Relaxed structures: FeNi3B4

Films of FeNi3B4 with (010) faces were cut to different thicknesses. Each has the bulk's composition, and bare surfaces. Indices refer to the conventional cell of the ordered crystal (Amm2). The in-plane lattice was held at the bulk's, and all atoms relaxed.

The (010) surface of FeNi3B4 (Amm2), 5.7 Å film, spin-polarized, relaxed in PBEsol:
32
Lattice="7.2732 0 0 0 5.9893 0 0 0 17.2891" pbc="T T F"
B 7.024 0 6.346
Ni 4.817 0 6.609
B 0.415 1.507 6.575
Ni 2.495 1.489 6.621
Fe 4.763 2.995 6.609
B 0.415 4.482 6.575
Ni 2.495 4.5 6.621
B 6.709 2.995 6.693
B 3.119 0 7.769
B 4.186 1.51 7.805
B 3.086 2.995 7.844
B 4.186 4.479 7.805
Fe 0.979 2.995 7.884
Ni 1.008 0 7.988
Ni 6.244 1.451 8.031
Ni 6.244 4.538 8.031
Ni 4.645 0 9.301
Ni 2.607 1.451 9.258
Ni 2.607 4.538 9.258
Fe 4.616 2.995 9.405
B 6.723 2.995 9.446
B 6.756 0 9.52
B 0.549 1.51 9.484
B 0.549 4.479 9.484
B 3.072 2.995 10.596
Ni 1.18 0 10.68
B 4.052 1.507 10.714
Ni 6.131 1.489 10.668
Fe 1.127 2.995 10.68
B 4.052 4.482 10.714
Ni 6.131 4.5 10.668
B 3.388 0 10.943

The (010) surface of FeNi3B4 (Amm2), 7.1 Å film, spin-polarized, relaxed in PBEsol:
40
Lattice="7.2732 0 0 0 5.9893 0 0 0 18.7188" pbc="T T F"
B 0.937 0 6.05
B 0.392 1.522 6.484
B 0.392 4.468 6.484
Ni 2.438 1.388 6.626
Fe 4.686 2.995 6.583
B 6.721 2.995 6.568
Ni 2.438 4.601 6.626
Ni 4.63 0 6.699
B 4.116 1.542 7.844
B 3.034 2.995 7.844
B 4.116 4.447 7.844
B 3.065 0 7.907
Ni 6.19 1.487 7.95
Fe 0.969 2.995 7.95
Ni 6.19 4.502 7.95
Ni 0.937 0 8.083
Ni 4.59 0 9.359
B 6.62 0 9.359
B 0.448 1.543 9.359
Ni 2.553 1.497 9.359
Fe 4.557 2.995 9.359
B 6.649 2.995 9.359
B 0.448 4.446 9.359
Ni 2.553 4.493 9.359
Ni 0.937 0 10.636
B 3.065 0 10.812
Ni 6.19 1.487 10.768
Fe 0.969 2.995 10.769
Ni 6.19 4.502 10.768
B 4.116 1.542 10.875
B 3.034 2.995 10.875
B 4.116 4.447 10.875
Ni 4.63 0 12.02
Ni 2.438 1.388 12.092
Fe 4.686 2.995 12.136
Ni 2.438 4.601 12.092
B 0.392 1.522 12.235
B 6.721 2.995 12.151
B 0.392 4.468 12.235
B 0.937 0 12.669
